Computed properties of Ge6SSe3Te2 (Cm)

The starting structure is that of GeTe (R3m), with 1/2 of the Te replaced by Se and 1/6 of the Te replaced by S in one ordered arrangement.

Structure relaxed by PBEsol in our DFT code. Also run on that structure: the hybrid HSE03 (VASP). Relaxed separately: the machine-learned potential MACE-MPA-0 and r2SCAN (our DFT code).

Computing times, on virtual CPUs of a shared Intel Xeon (Granite Rapids) server
Method | k-points | One run
PBEsol (our DFT code) | 7×7×1 | 3.7 min on 1 CPU
r2SCAN (our DFT code) | 7×7×1 | 2.4 min on 1 CPU
HSE03 (VASP) | 4×4×1 | not given
MACE-MPA-0 | n/a | under 1 s on 1 CPU
One run is the wall time to compute the 12-atom cell from scratch, at fixed geometry with those k-points, plus any analysis of its bands, orbitals and charges, which differs between methods.

Spin-orbit coupling is left out of the properties listed below, though the crystal holds Te. The formation energy's elemental references include the S8 molecule.

Property | PBEsol | HSE03 | MACE-MPA-0 | r2SCAN
Band gap (eV) | 0.29 | 0.45 | n/a | 0.42
Formation energy (eV/atom) | −0.191 | n/a | −0.173 | n/a
Volume per atom (Å³) | 23.00 | n/a | 24.81 | 24.91
Bulk modulus (GPa) | 46 | n/a | 32 | 31
Shear modulus (GPa) | 32 | n/a | 14 | 21
Debye temperature from elasticity (K) | 271 | n/a | 184 | 223
Highest TO phonon at Γ (cm⁻¹) | 237 | n/a | 226 | 257

The PBEsol gap is so narrow that the bands may be crossed or inverted.

The polar vibrations of monochalcogenides of Ge, Sn or Pb are sensitive to the pseudopotential, the basis and, with a narrow gap or none, the k-mesh. Under one functional, two programs can differ on them by tens of cm⁻¹, and even on whether the cell is stable, so a difference between methods needn't come from the functional. At 0 K, PBEsol finds no imaginary vibration at the zone centre.

The crystal is monoclinic (Cm). Its primitive cell in POSCAR format:
Ge6SSe3Te2
1.0
3.567 -1.9919 0.0439
3.567 1.9919 0.0439
-0.6434 0 19.4143
S Ge Se Te
1 6 3 2
Direct
0.3733 0.3733 0.0698
0.991 0.991 0.9992
0.6575 0.6575 0.147
0.3317 0.3317 0.33
0.9992 0.9992 0.5127
0.6625 0.6625 0.6742
0.327 0.327 0.8366
0.3687 0.3687 0.5894
0.0353 0.0353 0.7515
0.701 0.701 0.9144
0.0265 0.0265 0.2359
0.6944 0.6944 0.4183